Relaxed structures: BaNiS2

A uniaxial stress strained BaNiS2 along [110]. Positive strain is tensile. The atoms and the rest of the lattice relaxed, so that the only stress is the imposed one.

BaNiS2 (P4/nmm), relaxed in vdW-DF2 (SIESTA):
{"group": "P4/nmm", "origin": 2, "cell": {"a": 4.544, "c": 9.208}, "sites": [["Ba", "2c", 0.25, 0.25, 0.1942], ["Ni", "2c", 0.25, 0.25, 0.585], ["S", "2b", 0.25, 0.75, 0.5], ["S", "2c", 0.25, 0.25, 0.8443]]}

BaNiS2 (P4/nmm), -2% uniaxial strain along [110], relaxed in PBEsol (VASP):
{"group": "Cmme", "cell": {"a": 6.014, "b": 6.164, "c": 8.788}, "sites": [["Ba", "4g", 0, 0.25, 0.2005], ["Ni", "4g", 0, 0.25, 0.5883], ["S", "4b", 0.25, 0, 0.5], ["S", "4g", 0, 0.25, 0.8461]]}

BaNiS2 (P4/nmm), -2% uniaxial strain along [110], relaxed in vdW-DF2 (SIESTA):
{"group": "Cmme", "cell": {"a": 6.298, "b": 6.453, "c": 9.243}, "sites": [["Ba", "4g", 0, 0.25, 0.1946], ["Ni", "4g", 0, 0.25, 0.586], ["S", "4b", 0.25, 0, 0.5], ["S", "4g", 0, 0.25, 0.845]]}

BaNiS2 (P4/nmm), -1% uniaxial strain along [110], relaxed in PBEsol (VASP):
{"group": "Cmme", "cell": {"a": 6.075, "b": 6.15, "c": 8.774}, "sites": [["Ba", "4g", 0, 0.25, 0.2003], ["Ni", "4g", 0, 0.25, 0.5877], ["S", "4b", 0.25, 0, 0.5], ["S", "4g", 0, 0.25, 0.8456]]}

BaNiS2 (P4/nmm), -1% uniaxial strain along [110], relaxed in vdW-DF2 (SIESTA):
{"group": "Cmme", "cell": {"a": 6.362, "b": 6.44, "c": 9.226}, "sites": [["Ba", "4g", 0, 0.25, 0.1944], ["Ni", "4g", 0, 0.25, 0.5856], ["S", "4b", 0.25, 0, 0.5], ["S", "4g", 0, 0.25, 0.8447]]}

BaNiS2 (P4/nmm), +1% uniaxial strain along [110], relaxed in PBEsol (VASP):
{"group": "Cmme", "cell": {"a": 6.123, "b": 6.198, "c": 8.746}, "sites": [["Ba", "4g", 0, 0.25, 0.8001], ["Ni", "4g", 0, 0.25, 0.4134], ["S", "4b", 0.25, 0, 0.5], ["S", "4g", 0, 0.25, 0.1552]]}

BaNiS2 (P4/nmm), +1% uniaxial strain along [110], relaxed in vdW-DF2 (SIESTA):
{"group": "Cmme", "cell": {"a": 6.414, "b": 6.491, "c": 9.191}, "sites": [["Ba", "4g", 0, 0.25, 0.8058], ["Ni", "4g", 0, 0.25, 0.4154], ["S", "4b", 0.25, 0, 0.5], ["S", "4g", 0, 0.25, 0.156]]}

BaNiS2 (P4/nmm), +2% uniaxial strain along [110], relaxed in PBEsol (VASP):
{"group": "Cmme", "cell": {"a": 6.11, "b": 6.259, "c": 8.733}, "sites": [["Ba", "4g", 0, 0.25, 0.8003], ["Ni", "4g", 0, 0.25, 0.4139], ["S", "4b", 0.25, 0, 0.5], ["S", "4g", 0, 0.25, 0.1556]]}

BaNiS2 (P4/nmm), +2% uniaxial strain along [110], relaxed in vdW-DF2 (SIESTA):
{"group": "Cmme", "cell": {"a": 6.401, "b": 6.555, "c": 9.173}, "sites": [["Ba", "4g", 0, 0.25, 0.8059], ["Ni", "4g", 0, 0.25, 0.4158], ["S", "4b", 0.25, 0, 0.5], ["S", "4g", 0, 0.25, 0.1562]]}

BaNiS2 (P4/nmm), +2% uniaxial strain along [110], other dimensions held, relaxed in PBEsol (VASP):
{"group": "Cmme", "cell": {"a": 6.137, "b": 6.259, "c": 8.76}, "sites": [["Ba", "4g", 0, 0.25, 0.8004], ["Ni", "4g", 0, 0.25, 0.4143], ["S", "4b", 0.25, 0, 0.5], ["S", "4g", 0, 0.25, 0.1563]]}

BaNiS2 (P4/nmm), +2% uniaxial strain along [110], other dimensions held, relaxed in vdW-DF2 (SIESTA):
{"group": "Cmme", "cell": {"a": 6.426, "b": 6.555, "c": 9.209}, "sites": [["Ba", "4g", 0, 0.25, 0.806], ["Ni", "4g", 0, 0.25, 0.416], ["S", "4b", 0.25, 0, 0.5], ["S", "4g", 0, 0.25, 0.1567]]}
